Relaxed structures: Bi2O3

Films of Bi2O3 with (010) faces were cut to different thicknesses. Each has the bulk's composition, and bare surfaces. The in-plane lattice was held at the bulk's, and all atoms relaxed.

The (010) surface of Bi2O3 (P21/c), 4.0 Å film, relaxed in PBEsol (Quantum ESPRESSO):
10
Lattice="7.4057 0.0046 0 -2.2161 5.4275 0 0 0 16.3072" pbc="T T F"
O 0.615 4.187 6.738
Bi -1.142 5.422 6.712
O 2.134 1.599 7.609
Bi 4.36 2.309 7.817
O 6.868 1.268 7.932
O -1.678 4.164 8.375
Bi 0.83 3.123 8.49
O 3.055 3.833 8.699
Bi 6.332 0.01 9.595
O 4.574 1.245 9.569

The (010) surface of Bi2O3 (P21/c), 8.1 Å film, relaxed in PBEsol (Quantum ESPRESSO):
20
Lattice="7.4057 0.0046 0 -2.2161 5.4275 0 0 0 20.3467" pbc="T T F"
O 0.507 4.009 6.549
Bi -1.115 5.358 6.646
O 2.191 1.459 7.631
Bi 4.387 2.395 7.788
O 6.799 1.293 7.896
Bi 0.85 3.039 8.397
O -1.651 4.206 8.391
O 3.035 3.905 8.531
Bi 6.38 0.07 9.598
O 4.565 1.427 9.65
Bi 2.677 0.068 10.749
O 0.862 1.424 10.697
O -0.668 3.902 11.815
Bi 4.553 3.041 11.949
O 2.052 4.208 11.955
O 3.096 1.291 12.451
Bi 0.684 2.393 12.558
O 5.893 1.462 12.716
Bi 2.588 5.36 13.701
O 4.21 4.011 13.797

The (010) surface of Bi2O3 (P21/c), 12.1 Å film, relaxed in PBEsol (Quantum ESPRESSO):
30
Lattice="7.4057 0.0046 0 -2.2161 5.4275 0 0 0 24.3861" pbc="T T F"
O 0.514 4.042 6.527
Bi -1.087 5.403 6.645
O 2.236 1.51 7.601
Bi 4.432 2.475 7.792
O 6.808 1.361 7.903
Bi 0.901 3.08 8.385
O -1.61 4.281 8.42
O 3.07 3.975 8.521
Bi 6.423 0.149 9.618
O 4.579 1.523 9.675
O 0.919 1.469 10.575
Bi 2.661 0.096 10.695
O -0.708 3.993 11.817
Bi 4.536 2.981 11.851
O 2.083 4.171 11.936
O 3.106 1.261 12.45
Bi 0.654 2.451 12.535
O 5.898 1.439 12.569
Bi 2.529 5.336 13.692
O 4.27 3.963 13.811
O 0.611 3.909 14.711
Bi -1.234 5.283 14.768
O 2.12 1.457 15.865
O 6.8 1.151 15.966
Bi 4.288 2.352 16.001
O -1.618 4.071 16.483
Bi 0.758 2.957 16.594
O 2.954 3.922 16.785
Bi 6.277 0.029 17.742
O 4.676 1.39 17.859

The (010) surface of Bi2O3 (P21/c), 16.2 Å film, relaxed in PBEsol (Quantum ESPRESSO):
40
Lattice="7.4057 0.0046 0 -2.2161 5.4275 0 0 0 28.4256" pbc="T T F"
O 0.5 4.01 6.529
Bi -1.095 5.374 6.648
O 2.228 1.479 7.608
Bi 4.425 2.451 7.799
O 6.792 1.336 7.91
Bi 0.893 3.051 8.39
O -1.62 4.257 8.427
O 3.06 3.948 8.528
Bi 6.418 0.124 9.627
O 4.569 1.505 9.687
O 0.911 1.441 10.558
Bi 2.642 0.07 10.685
Bi 4.507 2.931 11.838
O -0.743 3.963 11.778
O 2.077 4.134 11.935
O 3.084 1.212 12.464
Bi 0.614 2.439 12.532
O 5.875 1.404 12.563
Bi 2.494 5.289 13.702
O 4.266 3.903 13.828
O 0.563 3.901 14.597
Bi -1.209 5.287 14.724
O 2.172 1.401 15.862
Bi 4.316 2.442 15.893
O 6.787 1.215 15.962
O -1.626 4.132 16.49
Bi 0.804 2.929 16.588
O 2.96 3.965 16.647
Bi 6.345 0.073 17.74
O 4.614 1.443 17.868
O 0.866 1.503 18.738
Bi 2.715 0.121 18.799
O -0.643 3.946 19.898
Bi 4.596 3.053 20.035
O 2.083 4.259 19.999
O 3.09 1.334 20.516
Bi 0.722 2.449 20.627
O 5.931 1.481 20.817
Bi 2.608 5.377 21.777
O 4.203 4.012 21.897
